Relaxed structures: Sn7ZnO8

A uniaxial stress strained Sn7ZnO8 along [100]. Positive strain is tensile. Indices refer to the conventional cell of the ordered crystal (Cm). The atoms and the rest of the lattice relaxed, so that the only stress is the imposed one.

Sn7ZnO8 (Cm), -2% uniaxial strain along [100], relaxed in rev-vdW-DF2 (VASP):
{"group": "Cm", "cell": {"a": 5.118, "b": 4.529, "c": 23.437, "beta": 95.76}, "sites": [["O", "2a", 0.0101, 0.5, 0.2451], ["O", "2a", 0.0294, 0, 0.1691], ["O", "2a", 0.0821, 0.5, 0.396], ["O", "2a", 0.1604, 0, 0.4611], ["O", "2a", 0.2602, 0, 0.7206], ["O", "2a", 0.2783, 0.5, 0.6557], ["O", "2a", 0.3136, 0.5, 0.9156], ["O", "2a", 0.3907, 0, 0.9803], ["Sn", "2a", 0.0883, 0.5, 0.4903], ["Sn", "2a", 0.1591, 0, 0.3698], ["Sn", "2a", 0.1783, 0, 0.6292], ["Sn", "2a", 0.3185, 0.5, 0.0098], ["Sn", "2a", 0.3597, 0.5, 0.75], ["Sn", "2a", 0.3893, 0, 0.889], ["Sn", "2a", 0.4454, 0, 0.1494], ["Zn", "2a", 0.1195, 0, 0.2521]]}

Sn7ZnO8 (Cm), -1% uniaxial strain along [100], relaxed in rev-vdW-DF2 (VASP):
{"group": "Cm", "cell": {"a": 5.17, "b": 4.509, "c": 23.432, "beta": 95.71}, "sites": [["O", "2a", 0.0084, 0.5, 0.245], ["O", "2a", 0.0334, 0, 0.1689], ["O", "2a", 0.0788, 0.5, 0.396], ["O", "2a", 0.1614, 0, 0.4612], ["O", "2a", 0.2624, 0, 0.7207], ["O", "2a", 0.2859, 0.5, 0.6557], ["O", "2a", 0.307, 0.5, 0.9156], ["O", "2a", 0.3885, 0, 0.9803], ["Sn", "2a", 0.0844, 0.5, 0.4904], ["Sn", "2a", 0.1606, 0, 0.3698], ["Sn", "2a", 0.1816, 0, 0.6292], ["Sn", "2a", 0.3113, 0.5, 0.0099], ["Sn", "2a", 0.3661, 0.5, 0.7501], ["Sn", "2a", 0.3875, 0, 0.889], ["Sn", "2a", 0.444, 0, 0.1493], ["Zn", "2a", 0.1218, 0, 0.2521]]}

Sn7ZnO8 (Cm), +1% uniaxial strain along [100], relaxed in rev-vdW-DF2 (VASP):
{"group": "Cm", "cell": {"a": 5.274, "b": 4.467, "c": 23.433, "beta": 95.71}, "sites": [["O", "2a", 0.0058, 0.5, 0.2449], ["O", "2a", 0.0415, 0, 0.1687], ["O", "2a", 0.0722, 0.5, 0.396], ["O", "2a", 0.1642, 0, 0.4612], ["O", "2a", 0.2648, 0, 0.7208], ["O", "2a", 0.2944, 0.5, 0.9156], ["O", "2a", 0.2986, 0.5, 0.6557], ["O", "2a", 0.3851, 0, 0.9805], ["Sn", "2a", 0.0784, 0.5, 0.4905], ["Sn", "2a", 0.1628, 0, 0.3697], ["Sn", "2a", 0.1858, 0, 0.6292], ["Sn", "2a", 0.299, 0.5, 0.0101], ["Sn", "2a", 0.3772, 0.5, 0.7502], ["Sn", "2a", 0.3838, 0, 0.889], ["Sn", "2a", 0.4425, 0, 0.149], ["Zn", "2a", 0.1269, 0, 0.252]]}

Sn7ZnO8 (Cm), +2% uniaxial strain along [100], relaxed in rev-vdW-DF2 (VASP):
{"group": "Cm", "cell": {"a": 5.327, "b": 4.446, "c": 23.44, "beta": 95.76}, "sites": [["O", "2a", 0.0034, 0.5, 0.2449], ["O", "2a", 0.0441, 0, 0.1686], ["O", "2a", 0.0699, 0.5, 0.396], ["O", "2a", 0.1669, 0, 0.4613], ["O", "2a", 0.2634, 0, 0.7208], ["O", "2a", 0.2909, 0.5, 0.9156], ["O", "2a", 0.3021, 0.5, 0.6557], ["O", "2a", 0.3866, 0, 0.9805], ["Sn", "2a", 0.0769, 0.5, 0.4905], ["Sn", "2a", 0.1645, 0, 0.3697], ["Sn", "2a", 0.1854, 0, 0.6292], ["Sn", "2a", 0.2963, 0.5, 0.0101], ["Sn", "2a", 0.3798, 0.5, 0.7503], ["Sn", "2a", 0.3843, 0, 0.889], ["Sn", "2a", 0.4406, 0, 0.1489], ["Zn", "2a", 0.128, 0, 0.2519]]}

Sn7ZnO8 (Cm), +2% uniaxial strain along [100], other dimensions held, relaxed in rev-vdW-DF2 (VASP):
{"group": "Cm", "cell": {"a": 5.327, "b": 4.487, "c": 23.443, "beta": 95.71}, "sites": [["O", "2a", 0.0036, 0.5, 0.2451], ["O", "2a", 0.0441, 0, 0.1688], ["O", "2a", 0.07, 0.5, 0.3956], ["O", "2a", 0.1663, 0, 0.461], ["O", "2a", 0.2642, 0, 0.7209], ["O", "2a", 0.2902, 0.5, 0.9157], ["O", "2a", 0.3027, 0.5, 0.6556], ["O", "2a", 0.3853, 0, 0.9808], ["Sn", "2a", 0.0769, 0.5, 0.4898], ["Sn", "2a", 0.1641, 0, 0.3697], ["Sn", "2a", 0.187, 0, 0.6294], ["Sn", "2a", 0.2958, 0.5, 0.0099], ["Sn", "2a", 0.3793, 0.5, 0.7499], ["Sn", "2a", 0.3831, 0, 0.8894], ["Sn", "2a", 0.4422, 0, 0.1496], ["Zn", "2a", 0.1283, 0, 0.2519]]}
